Relaxed structures: Ba3SnO

In Ba3SnO, every Sn atom was replaced by Ge or Pb. Each began in the structure of Ba3SnO, and the atoms and the lattice relaxed within its symmetry.

Ba3SnO (Pm-3m), relaxed in revTPSS (VASP):
{"group": "Pm-3m", "cell": {"a": 5.444}, "sites": [["Ba", "3c", 0, 0.5, 0.5], ["O", "1b", 0.5, 0.5, 0.5], ["Sn", "1a", 0, 0, 0]]}

Ba3GeO (Pm-3m), unstable to distortion according to a learned potential, relaxed in PBEsol+D3 (GPAW):
{"group": "Pm-3m", "cell": {"a": 5.304}, "sites": [["Ba", "3c", 0, 0.5, 0.5], ["Ge", "1a", 0, 0, 0], ["O", "1b", 0.5, 0.5, 0.5]]}

Ba3GeO (Pm-3m), unstable to distortion according to a learned potential, relaxed in revTPSS (VASP):
{"group": "Pm-3m", "cell": {"a": 5.356}, "sites": [["Ba", "3c", 0, 0.5, 0.5], ["Ge", "1a", 0, 0, 0], ["O", "1b", 0.5, 0.5, 0.5]]}

Ba3PbO (Pm-3m), relaxed in PBEsol+D3 (GPAW):
{"group": "Pm-3m", "cell": {"a": 5.399}, "sites": [["Ba", "3c", 0, 0.5, 0.5], ["O", "1b", 0.5, 0.5, 0.5], ["Pb", "1a", 0, 0, 0]]}

Ba3PbO (Pm-3m), relaxed in revTPSS (VASP):
{"group": "Pm-3m", "cell": {"a": 5.467}, "sites": [["Ba", "3c", 0, 0.5, 0.5], ["O", "1b", 0.5, 0.5, 0.5], ["Pb", "1a", 0, 0, 0]]}

Ba3PbO (Pm-3m), held on the lattice of Ba3SnO, relaxed in r2SCAN (VASP):
{"group": "Pm-3m", "cell": {"a": 5.465}, "sites": [["Ba", "3c", 0, 0.5, 0.5], ["O", "1b", 0.5, 0.5, 0.5], ["Pb", "1a", 0, 0, 0]]}

Ba3PbO (Pm-3m), held on the lattice of Ba3SnO, relaxed in PBEsol (VASP):
{"group": "Pm-3m", "cell": {"a": 5.388}, "sites": [["Ba", "3c", 0, 0.5, 0.5], ["O", "1b", 0.5, 0.5, 0.5], ["Pb", "1a", 0, 0, 0]]}

Ba3PbO (Pm-3m), held on the lattice of Ba3SnO, relaxed in PBEsol+D3 (GPAW):
{"group": "Pm-3m", "cell": {"a": 5.382}, "sites": [["Ba", "3c", 0, 0.5, 0.5], ["O", "1b", 0.5, 0.5, 0.5], ["Pb", "1a", 0, 0, 0]]}

Ba3PbO (Pm-3m), held on the lattice of Ba3SnO, relaxed in revTPSS (VASP):
{"group": "Pm-3m", "cell": {"a": 5.444}, "sites": [["Ba", "3c", 0, 0.5, 0.5], ["O", "1b", 0.5, 0.5, 0.5], ["Pb", "1a", 0, 0, 0]]}
